Relaxed structures: CdZnSSe

In CdZnSSe, every Zn atom was replaced by Be or Mg. Each began in the structure of CdZnSSe, and the atoms and the lattice relaxed within its symmetry.

CdZnSSe (P3m1), relaxed in LDA (VASP):
{"group": "P3m1", "cell": {"a": 4.004, "c": 6.59}, "sites": [["Cd", "1b", "1/3", "2/3", 0.4953], ["S", "1a", 0, 0, 0.3572], ["Se", "1b", "1/3", "2/3", 0.8901], ["Zn", "1a", 0, 0, 0.0091]]}

CdZnSSe (P3m1), relaxed in PBE+D4 (CP2K):
{"group": "P3m1", "cell": {"a": 4.08, "c": 6.712}, "sites": [["Cd", "1b", "1/3", "2/3", 0.4956], ["S", "1a", 0, 0, 0.3565], ["Se", "1b", "1/3", "2/3", 0.8902], ["Zn", "1a", 0, 0, 0.0095]]}

CdZnSSe (P3m1), relaxed in BLYP (SIESTA):
{"group": "P3m1", "cell": {"a": 4.211, "c": 6.887}, "sites": [["Cd", "1b", "1/3", "2/3", 0.4928], ["S", "1a", 0, 0, 0.3596], ["Se", "1b", "1/3", "2/3", 0.8894], ["Zn", "1a", 0, 0, 0.01]]}

CdBeSSe (P3m1), relaxed in LDA (VASP):
{"group": "P3m1", "cell": {"a": 3.808, "c": 6.407}, "sites": [["Be", "1a", 0, 0, 0.0116], ["Cd", "1b", "1/3", "2/3", 0.5042], ["S", "1a", 0, 0, 0.3313], ["Se", "1b", "1/3", "2/3", 0.9047]]}

CdMgSSe (P3m1), relaxed in LDA (VASP):
{"group": "P3m1", "cell": {"a": 4.131, "c": 6.678}, "sites": [["Cd", "1b", "1/3", "2/3", 0.4912], ["Mg", "1a", 0, 0, 0.0077], ["S", "1a", 0, 0, 0.371], ["Se", "1b", "1/3", "2/3", 0.8819]]}

CdMgSSe (P3m1), relaxed in BLYP (SIESTA):
{"group": "P3m1", "cell": {"a": 4.298, "c": 6.968}, "sites": [["Cd", "1b", "1/3", "2/3", 0.4926], ["Mg", "1a", 0, 0, 0.0074], ["S", "1a", 0, 0, 0.3671], ["Se", "1b", "1/3", "2/3", 0.8847]]}
